Relaxed structures: MoTe2

In a sheet of MoTe2, every Mo atom was replaced by V, Nb, W or Re. Each began in the structure of MoTe2, and the atoms and the in-plane lattice relaxed within its symmetry.

A sheet of VTe2, spin-polarized, relaxed in PBE (GPAW):
3
Lattice="3.5966 0 0 -1.7983 3.1148 0 0 0 16.5395" pbc="T T F"
Te 1.798 1.038 6.517
V 0 2.077 8.27
Te 1.798 1.038 10.022

A sheet of NbTe2, relaxed in PBE (GPAW):
3
Lattice="3.6815 0 0 -1.8408 3.1883 0 0 0 16.6723" pbc="T T F"
Te 1.841 1.063 6.496
Nb 0 2.126 8.336
Te 1.841 1.063 10.176

A sheet of ReTe2, unstable to distortion according to a learned potential, relaxed in PBE (GPAW):
3
Lattice="3.7004 0 0 -1.8502 3.2047 0 0 0 16.6059" pbc="T T F"
Te 1.85 1.068 6.654
Re 0 2.136 8.303
Te 1.85 1.068 9.952

A sheet of NbTe2, held on the lattice of MoTe2, relaxed in PBE (GPAW):
3
Lattice="3.545 0 0 -1.7725 3.07 0 0 0 16.6201" pbc="T T F"
Te 1.772 1.023 6.4
Nb 0 2.047 8.31
Te 1.772 1.023 10.22
